Relaxed structures: HfTiNi2Si2

Films of HfTiNi2Si2 with (100) faces were cut to different thicknesses. Each has the bulk's composition, and bare surfaces. Indices refer to the conventional cell of the ordered crystal (Pmn21). The in-plane lattice was held at the bulk's, and all atoms relaxed.

The (100) surface of HfTiNi2Si2 (Pmn21), 3.7 Å film, relaxed in r2SCAN (VASP):
12
Lattice="6.2642 0 0 0 7.0744 0 0 0 14.8481" pbc="T T F"
Si 3.414 3.94 6.316
Si 0.222 6.658 6.296
Ni 5.871 4.132 6.411
Ni 2.733 6.482 6.385
Hf 1.536 1.995 6.793
Ti 4.672 1.553 6.992
Ti 1.593 5.091 7.856
Hf 4.728 5.533 8.055
Ni 0.393 0.595 8.437
Si 2.85 0.403 8.532
Ni 3.532 2.945 8.463
Si 6.042 3.12 8.552

The (100) surface of HfTiNi2Si2 (Pmn21), 3.7 Å film, relaxed in PBEsol (VASP):
12
Lattice="6.2319 0 0 0 7.0565 0 0 0 14.8481" pbc="T T F"
Si 3.412 3.938 6.326
Si 0.233 6.633 6.305
Ni 5.856 4.138 6.42
Ni 2.733 6.449 6.395
Hf 1.521 1.998 6.772
Ti 4.638 1.541 6.973
Ti 1.594 5.07 7.875
Hf 4.711 5.527 8.076
Ni 0.376 0.61 8.428
Si 2.82 0.409 8.522
Ni 3.499 2.921 8.453
Si 5.999 3.105 8.543

The (100) surface of HfTiNi2Si2 (Pmn21), 5.5 Å film, relaxed in r2SCAN (VASP):
18
Lattice="6.2642 0 0 0 7.0744 0 0 0 16.6961" pbc="T T F"
Si 3.498 4.103 6.327
Si 0.185 6.546 6.333
Hf 1.537 2.085 6.493
Ni 5.85 4.195 6.511
Ni 2.494 6.318 6.563
Ti 4.663 1.48 6.686
Ni 0.48 0.608 8.348
Si 2.852 0.628 8.348
Si 6.006 2.925 8.348
Ni 3.459 2.961 8.348
Ti 1.574 4.951 8.348
Hf 4.683 5.683 8.348
Ti 4.663 1.48 10.01
Ni 2.494 6.318 10.133
Hf 1.537 2.085 10.204
Ni 5.85 4.195 10.185
Si 3.498 4.103 10.369
Si 0.185 6.546 10.363

The (100) surface of HfTiNi2Si2 (Pmn21), 5.5 Å film, relaxed in PBEsol (VASP):
18
Lattice="6.2319 0 0 0 7.0565 0 0 0 16.6961" pbc="T T F"
Si 3.504 4.087 6.337
Si 0.19 6.531 6.342
Hf 1.511 2.092 6.499
Ni 5.854 4.199 6.507
Ni 2.501 6.287 6.556
Ti 4.624 1.461 6.701
Ni 0.451 0.613 8.348
Si 2.813 0.626 8.348
Si 5.943 2.923 8.348
Ni 3.414 2.955 8.348
Ti 1.57 4.927 8.348
Hf 4.659 5.68 8.348
Ti 4.624 1.461 9.995
Ni 2.501 6.287 10.141
Hf 1.511 2.092 10.197
Ni 5.854 4.199 10.189
Si 3.504 4.087 10.359
Si 0.19 6.531 10.354

The (100) surface of HfTiNi2Si2 (Pmn21), 7.4 Å film, relaxed in r2SCAN (VASP):
24
Lattice="6.2642 0 0 0 7.0744 0 0 0 18.5442" pbc="T T F"
Si 3.31 4.126 6.341
Si 0.167 6.493 6.311
Hf 1.559 2.007 6.451
Ti 4.732 1.514 6.593
Ni 5.655 4.114 6.563
Ni 2.454 6.436 6.647
Ti 1.49 4.897 8.247
Hf 4.629 5.722 8.236
Si 3.01 0.8 8.345
Si 6.096 2.785 8.349
Ni 0.629 0.513 8.375
Ni 3.742 3.039 8.399
Ni 2.522 6.576 10.145
Ni 5.635 4.051 10.169
Si 3.254 4.338 10.2
Si 0.168 6.322 10.196
Ti 4.774 1.36 10.297
Hf 1.635 2.185 10.308
Ni 3.81 2.899 11.897
Ni 0.609 0.576 11.981
Ti 1.532 5.051 11.951
Hf 4.705 5.544 12.094
Si 2.955 0.589 12.203
Si 6.098 2.956 12.233

The (100) surface of HfTiNi2Si2 (Pmn21), 7.4 Å film, relaxed in PBEsol (VASP):
24
Lattice="6.2319 0 0 0 7.0565 0 0 0 18.5442" pbc="T T F"
Si 0.166 6.439 6.329
Si 3.259 4.151 6.363
Hf 1.555 2.011 6.46
Ti 4.73 1.472 6.615
Ni 5.601 4.076 6.597
Ni 2.451 6.458 6.684
Hf 4.591 5.733 8.243
Ti 1.457 4.861 8.251
Ni 0.639 0.497 8.371
Si 3.008 0.837 8.368
Si 6.068 2.748 8.365
Ni 3.738 3.057 8.393
Ni 5.592 4.025 10.174
Si 3.224 4.366 10.177
Si 0.164 6.276 10.179
Ni 2.494 6.586 10.151
Ti 4.775 1.333 10.294
Hf 1.641 2.204 10.301
Ni 0.631 0.548 11.947
Ni 3.781 2.93 11.86
Ti 1.502 5 11.93
Hf 4.677 5.539 12.084
Si 2.973 0.623 12.181
Si 6.066 2.91 12.215
